Relaxed structures: W2SnS3Se3

Biaxial strain was applied to W2SnS3Se3 in the (001) plane. Positive strain is tensile. Indices refer to the conventional cell of the ordered crystal (Cm). The atoms and the rest of the lattice relaxed, so that the only stress is the imposed one.

W2SnS3Se3 (Cm), relaxed in HSE06+D3(BJ):
{"group": "Cm", "cell": {"a": 17.676, "b": 3.298, "c": 6.381, "beta": 108.9}, "sites": [["S", "2a", 0.0372, 0.5, 0.7366], ["S", "2a", 0.096, 0.5, 0.246], ["S", "2a", 0.3499, 0.5, 0.7542], ["Se", "2a", 0.1867, 0, 0.7111], ["Se", "2a", 0.2528, 0, 0.2814], ["Se", "2a", 0.4117, 0.5, 0.2686], ["Sn", "2a", 0.0013, 0, 0.9898], ["W", "2a", 0.1753, 0.5, 0.9956], ["W", "2a", 0.3203, 0, 0.9984]]}

W2SnS3Se3 (Cm), -1.6% biaxial strain in the (001) plane, relaxed in r2SCAN+D3(BJ):
{"group": "Cm", "cell": {"a": 17.674, "b": 3.296, "c": 6.676, "beta": 108.16}, "sites": [["S", "2a", 0.0371, 0.5, 0.7468], ["S", "2a", 0.0951, 0.5, 0.2384], ["S", "2a", 0.3513, 0.5, 0.7629], ["Se", "2a", 0.1879, 0, 0.7211], ["Se", "2a", 0.2516, 0, 0.2697], ["Se", "2a", 0.4111, 0.5, 0.2584], ["Sn", "2a", 0.0015, 0, 0.9919], ["W", "2a", 0.1749, 0.5, 0.9949], ["W", "2a", 0.3206, 0, 0.9977]]}

W2SnS3Se3 (Cm), -1.6% biaxial strain in the (001) plane, relaxed in rVV10:
{"group": "Cm", "cell": {"a": 18.368, "b": 3.362, "c": 6.652, "beta": 108.96}, "sites": [["S", "2a", 0.1521, 0, 0.2407], ["S", "2a", 0.401, 0, 0.7578], ["S", "2a", 0.4595, 0, 0.26], ["Se", "2a", 0.0903, 0, 0.7343], ["Se", "2a", 0.2478, 0.5, 0.7253], ["Se", "2a", 0.3125, 0.5, 0.2835], ["Sn", "2a", 0.4988, 0.5, 0.01], ["W", "2a", 0.1802, 0.5, 0.0014], ["W", "2a", 0.3265, 0, 0.0052]]}

W2SnS3Se3 (Cm), -1.6% biaxial strain in the (001) plane, relaxed in HSE06+D3(BJ):
{"group": "Cm", "cell": {"a": 17.392, "b": 3.245, "c": 6.42, "beta": 108.51}, "sites": [["S", "2a", 0.0361, 0.5, 0.7368], ["S", "2a", 0.0951, 0.5, 0.2463], ["S", "2a", 0.3507, 0.5, 0.7538], ["Se", "2a", 0.1866, 0, 0.7104], ["Se", "2a", 0.2531, 0, 0.282], ["Se", "2a", 0.4126, 0.5, 0.2684], ["Sn", "2a", 0.0011, 0, 0.9901], ["W", "2a", 0.1755, 0.5, 0.9956], ["W", "2a", 0.3207, 0, 0.9982]]}

W2SnS3Se3 (Cm), -0.8% biaxial strain in the (001) plane, relaxed in r2SCAN+D3(BJ):
{"group": "Cm", "cell": {"a": 17.818, "b": 3.322, "c": 6.651, "beta": 108.35}, "sites": [["S", "2a", 0.0378, 0.5, 0.7465], ["S", "2a", 0.0957, 0.5, 0.2387], ["S", "2a", 0.3508, 0.5, 0.7627], ["Se", "2a", 0.1879, 0, 0.7215], ["Se", "2a", 0.2515, 0, 0.2693], ["Se", "2a", 0.4106, 0.5, 0.2587], ["Sn", "2a", 0.0016, 0, 0.9919], ["W", "2a", 0.1747, 0.5, 0.9949], ["W", "2a", 0.3205, 0, 0.9976]]}

W2SnS3Se3 (Cm), -0.8% biaxial strain in the (001) plane, relaxed in rVV10:
{"group": "Cm", "cell": {"a": 18.517, "b": 3.39, "c": 6.624, "beta": 109.25}, "sites": [["S", "2a", 0.0414, 0.5, 0.7381], ["S", "2a", 0.0998, 0.5, 0.2424], ["S", "2a", 0.3469, 0.5, 0.7594], ["Se", "2a", 0.1877, 0, 0.7172], ["Se", "2a", 0.2521, 0, 0.2745], ["Se", "2a", 0.4092, 0.5, 0.2671], ["Sn", "2a", 0.0013, 0, 0.9887], ["W", "2a", 0.173, 0.5, 0.9946], ["W", "2a", 0.3198, 0, 0.9996]]}

W2SnS3Se3 (Cm), -0.8% biaxial strain in the (001) plane, relaxed in HSE06+D3(BJ):
{"group": "Cm", "cell": {"a": 17.534, "b": 3.272, "c": 6.4, "beta": 108.7}, "sites": [["S", "2a", 0.0366, 0.5, 0.7367], ["S", "2a", 0.0955, 0.5, 0.2461], ["S", "2a", 0.3503, 0.5, 0.754], ["Se", "2a", 0.1867, 0, 0.7107], ["Se", "2a", 0.2529, 0, 0.2817], ["Se", "2a", 0.4121, 0.5, 0.2685], ["Sn", "2a", 0.0012, 0, 0.99], ["W", "2a", 0.1754, 0.5, 0.9956], ["W", "2a", 0.3205, 0, 0.9983]]}

W2SnS3Se3 (Cm), +0.8% biaxial strain in the (001) plane, relaxed in r2SCAN+D3(BJ):
{"group": "Cm", "cell": {"a": 18.106, "b": 3.376, "c": 6.6, "beta": 108.74}, "sites": [["S", "2a", 0.0393, 0.5, 0.7454], ["S", "2a", 0.0971, 0.5, 0.2395], ["S", "2a", 0.3495, 0.5, 0.7622], ["Se", "2a", 0.188, 0, 0.7223], ["Se", "2a", 0.2513, 0, 0.2685], ["Se", "2a", 0.4096, 0.5, 0.2594], ["Sn", "2a", 0.002, 0, 0.9919], ["W", "2a", 0.1741, 0.5, 0.9948], ["W", "2a", 0.3203, 0, 0.9976]]}

W2SnS3Se3 (Cm), +0.8% biaxial strain in the (001) plane, relaxed in rVV10:
{"group": "Cm", "cell": {"a": 18.817, "b": 3.444, "c": 6.571, "beta": 109.84}, "sites": [["S", "2a", 0.0435, 0.5, 0.7327], ["S", "2a", 0.1014, 0.5, 0.2426], ["S", "2a", 0.3445, 0.5, 0.7603], ["Se", "2a", 0.1885, 0, 0.7196], ["Se", "2a", 0.2517, 0, 0.2736], ["Se", "2a", 0.408, 0.5, 0.2712], ["Sn", "2a", 0.0018, 0, 0.9847], ["W", "2a", 0.1715, 0.5, 0.9943], ["W", "2a", 0.3203, 0, 0.0027]]}

W2SnS3Se3 (Cm), +0.8% biaxial strain in the (001) plane, relaxed in HSE06+D3(BJ):
{"group": "Cm", "cell": {"a": 17.817, "b": 3.324, "c": 6.36, "beta": 109.1}, "sites": [["S", "2a", 0.1506, 0, 0.2457], ["S", "2a", 0.4034, 0, 0.754], ["S", "2a", 0.4621, 0, 0.2638], ["Se", "2a", 0.0887, 0, 0.7313], ["Se", "2a", 0.2474, 0.5, 0.719], ["Se", "2a", 0.3132, 0.5, 0.2886], ["Sn", "2a", 0.4985, 0.5, 0.0101], ["W", "2a", 0.1798, 0.5, 0.0014], ["W", "2a", 0.3249, 0, 0.0045]]}

W2SnS3Se3 (Cm), +1.6% biaxial strain in the (001) plane, relaxed in r2SCAN+D3(BJ):
{"group": "Cm", "cell": {"a": 18.25, "b": 3.403, "c": 6.575, "beta": 108.94}, "sites": [["S", "2a", 0.0401, 0.5, 0.7446], ["S", "2a", 0.0979, 0.5, 0.24], ["S", "2a", 0.3487, 0.5, 0.7619], ["Se", "2a", 0.1881, 0, 0.7227], ["Se", "2a", 0.2511, 0, 0.2682], ["Se", "2a", 0.4089, 0.5, 0.2599], ["Sn", "2a", 0.0024, 0, 0.9919], ["W", "2a", 0.1738, 0.5, 0.9948], ["W", "2a", 0.3202, 0, 0.9977]]}

W2SnS3Se3 (Cm), +1.6% biaxial strain in the (001) plane, relaxed in rVV10:
{"group": "Cm", "cell": {"a": 18.966, "b": 3.472, "c": 6.549, "beta": 110.18}, "sites": [["S", "2a", 0.0445, 0.5, 0.7287], ["S", "2a", 0.102, 0.5, 0.2419], ["S", "2a", 0.3432, 0.5, 0.7615], ["Se", "2a", 0.1892, 0, 0.7216], ["Se", "2a", 0.2515, 0, 0.2735], ["Se", "2a", 0.4075, 0.5, 0.2743], ["Sn", "2a", 0.0019, 0, 0.9803], ["W", "2a", 0.1707, 0.5, 0.9942], ["W", "2a", 0.3208, 0, 0.0057]]}

W2SnS3Se3 (Cm), +1.6% biaxial strain in the (001) plane, relaxed in HSE06+D3(BJ):
{"group": "Cm", "cell": {"a": 17.958, "b": 3.351, "c": 6.34, "beta": 109.33}, "sites": [["S", "2a", 0.0385, 0.5, 0.7352], ["S", "2a", 0.0972, 0.5, 0.246], ["S", "2a", 0.3488, 0.5, 0.7547], ["Se", "2a", 0.1869, 0, 0.7118], ["Se", "2a", 0.2525, 0, 0.2808], ["Se", "2a", 0.4108, 0.5, 0.2695], ["Sn", "2a", 0.0017, 0, 0.9893], ["W", "2a", 0.1748, 0.5, 0.9953], ["W", "2a", 0.3201, 0, 0.9991]]}

W2SnS3Se3 (Cm), +1.6% biaxial strain in the (001) plane, other dimensions held, relaxed in r2SCAN+D3(BJ):
{"group": "Cm", "cell": {"a": 18.253, "b": 3.403, "c": 6.637, "beta": 108.81}, "sites": [["S", "2a", 0.0402, 0.5, 0.7475], ["S", "2a", 0.098, 0.5, 0.2383], ["S", "2a", 0.3489, 0.5, 0.7639], ["Se", "2a", 0.1883, 0, 0.7249], ["Se", "2a", 0.2509, 0, 0.2653], ["Se", "2a", 0.4087, 0.5, 0.2572], ["Sn", "2a", 0.0025, 0, 0.9928], ["W", "2a", 0.1737, 0.5, 0.9946], ["W", "2a", 0.3201, 0, 0.9972]]}

W2SnS3Se3 (Cm), +1.6% biaxial strain in the (001) plane, other dimensions held, relaxed in rVV10:
{"group": "Cm", "cell": {"a": 18.969, "b": 3.472, "c": 6.609, "beta": 109.83}, "sites": [["S", "2a", 0.1565, 0, 0.2375], ["S", "2a", 0.398, 0, 0.759], ["S", "2a", 0.4551, 0, 0.2669], ["Se", "2a", 0.0932, 0, 0.7297], ["Se", "2a", 0.2489, 0.5, 0.73], ["Se", "2a", 0.3105, 0.5, 0.2763], ["Sn", "2a", 0.4978, 0.5, 0.0167], ["W", "2a", 0.1794, 0.5, 0.9963], ["W", "2a", 0.3293, 0, 0.0059]]}

W2SnS3Se3 (Cm), +1.6% biaxial strain in the (001) plane, other dimensions held, relaxed in HSE06+D3(BJ):
{"group": "Cm", "cell": {"a": 17.962, "b": 3.351, "c": 6.39, "beta": 109.19}, "sites": [["S", "2a", 0.0386, 0.5, 0.7381], ["S", "2a", 0.0973, 0.5, 0.2448], ["S", "2a", 0.349, 0.5, 0.7561], ["Se", "2a", 0.187, 0, 0.7137], ["Se", "2a", 0.2523, 0, 0.2783], ["Se", "2a", 0.4105, 0.5, 0.2668], ["Sn", "2a", 0.0018, 0, 0.9904], ["W", "2a", 0.1749, 0.5, 0.9952], ["W", "2a", 0.32, 0, 0.9983]]}
